Computed properties of CdHgSTe (P3m1)

The starting structure is that of CdTe (P6_3mc), with half of the Te replaced by S and half of the Cd replaced by Hg in one ordered arrangement.

Method
VASP relaxed the cell in PBEsol, with PBE PAW potentials (S, Cd, Te, Hg), a 450 eV cutoff, Gaussian smearing of 0.02 eV. A copy was also relaxed with the machine-learned potential PET-OMat-S and PBE (Quantum ESPRESSO).

Computing times, on virtual CPUs of a shared server
Method | k-points | One run
PBEsol (VASP) | 8×8×4 | not given
PBE (Quantum ESPRESSO) | 8×8×4 | 4.4 min on 1 CPU
r2SCAN+rVV10 (VASP) | 8×8×4 | not given
HSE06 (PySCF) | 4×4×2 | not given
PET-OMat-S | n/a | under 1 s on 1 CPU
One run is the wall time to compute the 4-atom cell from scratch, at fixed geometry with those k-points, plus any analysis of its bands, orbitals and charges, which differs between methods.

The formation energy's elemental references include the S8 molecule.

Structure
The crystal is trigonal (P3m1). Its primitive cell in POSCAR format:
CdHgSTe
1.0
-2.1864 3.7869 0
-2.1864 -3.7869 0
0 0 7.1716
S Cd Te Hg
1 1 1 1
Direct
0.6667 0.3333 0.8766
0.6667 0.3333 0.5257
0.3333 0.6667 0.3696
0.3333 0.6667 0.9781

Cd has 1 S at 2.52 and 3 Te at 2.76 Å; Hg has 3 S at 2.63 and 1 Te at 2.81 Å.

Properties
Property | Method and value
Formation energy (eV/atom) | PBEsol gives −0.257, PET-OMat-S gives −0.283, PBE gives −0.273
Volume per atom (Å³) | PBEsol gives 29.69, PET-OMat-S gives 31.56, PBE gives 31.58
Bulk modulus (GPa) | PBEsol gives 48, PET-OMat-S gives 39
Highest TO phonon at Γ (cm⁻¹) | PBEsol gives 257, PET-OMat-S gives 241, PBE gives 238

It has no band gap in PBEsol. The force field Stillinger-Weber disagrees on the highest TO phonon at Γ, giving 328 cm⁻¹.

Stability
At 0 K, PBEsol finds no imaginary vibration at the zone centre.